Relaxed structures: Nb2CuC

One point defect at a time was put into Nb2CuC: C vacancy; Cu vacancy; Nb vacancy. The perfect cell has 32 atoms. Its lattice was held, and the atoms relaxed.

Nb2CuC (P63/mmc), relaxed in PBEsol:
{"group": "P6_3/mmc", "cell": {"a": 3.11, "c": 13.063}, "sites": [["C", "2a", 0, 0, 0], ["Cu", "2c", "1/3", "2/3", 0.25], ["Nb", "4f", "1/3", "2/3", 0.5921]]}

Nb2CuC (P63/mmc), relaxed in r2SCAN+D3(BJ)-ATM:
{"group": "P6_3/mmc", "cell": {"a": 3.123, "c": 13.11}, "sites": [["C", "2a", 0, 0, 0], ["Cu", "2d", "1/3", "2/3", 0.75], ["Nb", "4f", "1/3", "2/3", 0.0927]]}

A neutral C vacancy in Nb2CuC (P63/mmc), 32-atom cell, relaxed in r2SCAN:
{"group": "C2/m", "cell": {"a": 10.843, "b": 6.26, "c": 13.166, "beta": 90.0}, "sites": [["C", "2b", 0, 0.5, 0], ["C", "2c", 0, 0, 0.5], ["C", "2d", 0, 0.5, 0.5], ["C", "4e", 0.25, 0.25, 0], ["C", "4f", 0.25, 0.25, 0.5], ["Cu", "4i", 0.1759, 0, 0.2509], ["Cu", "4i", 0.1931, 0.5, 0.2468], ["Cu", "8j", 0.0993, 0.2261, 0.7531], ["Nb", "4i", 0.1439, 0, 0.9244], ["Nb", "4i", 0.1622, 0.5, 0.9107], ["Nb", "4i", 0.1652, 0.5, 0.5931], ["Nb", "4i", 0.166, 0, 0.5878], ["Nb", "8j", 0.0821, 0.2519, 0.4052], ["Nb", "8j", 0.0886, 0.2599, 0.1006]]}

A neutral C vacancy in Nb2CuC (P63/mmc), 32-atom cell, relaxed in PBEsol:
{"group": "C2/m", "cell": {"a": 10.774, "b": 6.22, "c": 13.063, "beta": 90.0}, "sites": [["C", "2a", 0, 0, 0], ["C", "2b", 0, 0.5, 0], ["C", "2c", 0, 0, 0.5], ["C", "4e", 0.25, 0.25, 0], ["C", "4f", 0.25, 0.25, 0.5], ["Cu", "4i", 0.1751, 0.5, 0.7508], ["Cu", "4i", 0.1933, 0, 0.7467], ["Cu", "8j", 0.0982, 0.2723, 0.2528], ["Nb", "4i", 0.1447, 0.5, 0.4237], ["Nb", "4i", 0.1627, 0, 0.4102], ["Nb", "4i", 0.1653, 0, 0.0928], ["Nb", "4i", 0.166, 0.5, 0.0879], ["Nb", "8j", 0.0822, 0.2482, 0.9054], ["Nb", "8j", 0.0883, 0.2397, 0.6004]]}

A neutral C vacancy in Nb2CuC (P63/mmc), 32-atom cell, relaxed in r2SCAN+D3(BJ)-ATM:
{"group": "C2/m", "cell": {"a": 10.819, "b": 6.247, "c": 13.11, "beta": 90.0}, "sites": [["C", "2b", 0, 0.5, 0], ["C", "2c", 0, 0, 0.5], ["C", "2d", 0, 0.5, 0.5], ["C", "4e", 0.25, 0.25, 0], ["C", "4f", 0.25, 0.25, 0.5], ["Cu", "4i", 0.1758, 0, 0.2509], ["Cu", "4i", 0.1933, 0.5, 0.2468], ["Cu", "8j", 0.0993, 0.2263, 0.753], ["Nb", "4i", 0.1436, 0, 0.9243], ["Nb", "4i", 0.1622, 0.5, 0.9103], ["Nb", "4i", 0.1652, 0.5, 0.5935], ["Nb", "4i", 0.166, 0, 0.588], ["Nb", "8j", 0.0821, 0.252, 0.4047], ["Nb", "8j", 0.0885, 0.2599, 0.1011]]}

A neutral Cu vacancy in Nb2CuC (P63/mmc), 32-atom cell, relaxed in r2SCAN:
{"group": "P-6m2", "cell": {"a": 6.26, "c": 13.166}, "sites": [["C", "2h", "1/3", "2/3", 0.245], ["C", "6n", 0.3329, 0.1665, 0.2487], ["Cu", "1f", "2/3", "1/3", 0.5], ["Cu", "3j", 0.0301, 0.515, 0], ["Cu", "3k", 0.1825, 0.365, 0.5], ["Nb", "2g", 0, 0, 0.3459], ["Nb", "2i", "2/3", "1/3", 0.1507], ["Nb", "6n", 0.1644, 0.3287, 0.1568], ["Nb", "6n", 0.5007, 0.0014, 0.3387]]}

A neutral Cu vacancy in Nb2CuC (P63/mmc), 32-atom cell, relaxed in PBEsol:
{"group": "P-6m2", "cell": {"a": 6.22, "c": 13.063}, "sites": [["C", "2g", 0, 0, 0.2449], ["C", "6n", 0.5003, 0.0007, 0.2483], ["Cu", "1d", "1/3", "2/3", 0.5], ["Cu", "3j", 0.1559, 0.3118, 0], ["Cu", "3k", 0.3066, 0.1533, 0.5], ["Nb", "2h", "1/3", "2/3", 0.1523], ["Nb", "2i", "2/3", "1/3", 0.3443], ["Nb", "6n", 0.1671, 0.3342, 0.3386], ["Nb", "6n", 0.3371, 0.1686, 0.1563]]}

A neutral Cu vacancy in Nb2CuC (P63/mmc), 32-atom cell, relaxed in r2SCAN+D3(BJ)-ATM:
{"group": "P-6m2", "cell": {"a": 6.247, "c": 13.11}, "sites": [["C", "2g", 0, 0, 0.2448], ["C", "6n", 0.5002, 0.0003, 0.2486], ["Cu", "1d", "1/3", "2/3", 0.5], ["Cu", "3j", 0.1517, 0.3035, 0], ["Cu", "3k", 0.3023, 0.1511, 0.5], ["Nb", "2h", "1/3", "2/3", 0.1502], ["Nb", "2i", "2/3", "1/3", 0.3463], ["Nb", "6n", 0.1673, 0.3346, 0.3389], ["Nb", "6n", 0.3384, 0.1692, 0.1563]]}

A neutral Nb vacancy in Nb2CuC (P63/mmc), 32-atom cell, relaxed in r2SCAN:
{"group": "P3m1", "cell": {"a": 6.26, "c": 13.166}, "sites": [["C", "1b", "1/3", "2/3", 0.5079], ["C", "1b", "1/3", "2/3", 0.9964], ["C", "3d", 0.3379, 0.1689, 0.9991], ["C", "3d", 0.3483, 0.1742, 0.4992], ["Cu", "1a", 0, 0, 0.2519], ["Cu", "1c", "2/3", "1/3", 0.7492], ["Cu", "3d", 0.0419, 0.5209, 0.2519], ["Cu", "3d", 0.1435, 0.2871, 0.7474], ["Nb", "1a", 0, 0, 0.9117], ["Nb", "1c", "2/3", "1/3", 0.0928], ["Nb", "1c", "2/3", "1/3", 0.3926], ["Nb", "3d", 0.0004, 0.5002, 0.9034], ["Nb", "3d", 0.164, 0.328, 0.4173], ["Nb", "3d", 0.1673, 0.3345, 0.091], ["Nb", "3d", 0.5052, 0.0105, 0.5924]]}

A neutral Nb vacancy in Nb2CuC (P63/mmc), 32-atom cell, relaxed in PBEsol:
{"group": "P3m1", "cell": {"a": 6.22, "c": 13.063}, "sites": [["C", "1b", "1/3", "2/3", 0.5073], ["C", "1b", "1/3", "2/3", 0.9965], ["C", "3d", 0.3379, 0.1689, 0.9989], ["C", "3d", 0.3465, 0.1732, 0.5003], ["Cu", "1a", 0, 0, 0.2517], ["Cu", "1c", "2/3", "1/3", 0.7495], ["Cu", "3d", 0.04, 0.52, 0.2516], ["Cu", "3d", 0.1425, 0.2851, 0.7463], ["Nb", "1a", 0, 0, 0.9116], ["Nb", "1c", "2/3", "1/3", 0.0931], ["Nb", "1c", "2/3", "1/3", 0.395], ["Nb", "3d", 0.0005, 0.5003, 0.9036], ["Nb", "3d", 0.1642, 0.3284, 0.4166], ["Nb", "3d", 0.1672, 0.3344, 0.0905], ["Nb", "3d", 0.5045, 0.009, 0.5931]]}

A neutral Nb vacancy in Nb2CuC (P63/mmc), 32-atom cell, relaxed in r2SCAN+D3(BJ)-ATM:
{"group": "P3m1", "cell": {"a": 6.247, "c": 13.11}, "sites": [["C", "1b", "1/3", "2/3", 0.508], ["C", "1b", "1/3", "2/3", 0.9964], ["C", "3d", 0.338, 0.169, 0.9989], ["C", "3d", 0.3479, 0.1739, 0.4997], ["Cu", "1a", 0, 0, 0.2519], ["Cu", "1c", "2/3", "1/3", 0.7494], ["Cu", "3d", 0.0414, 0.5207, 0.2519], ["Cu", "3d", 0.1427, 0.2855, 0.7467], ["Nb", "1a", 0, 0, 0.9114], ["Nb", "1c", "2/3", "1/3", 0.0932], ["Nb", "1c", "2/3", "1/3", 0.3926], ["Nb", "3d", 0.0006, 0.5003, 0.9028], ["Nb", "3d", 0.164, 0.3279, 0.4171], ["Nb", "3d", 0.1672, 0.3344, 0.0913], ["Nb", "3d", 0.505, 0.0101, 0.5933]]}
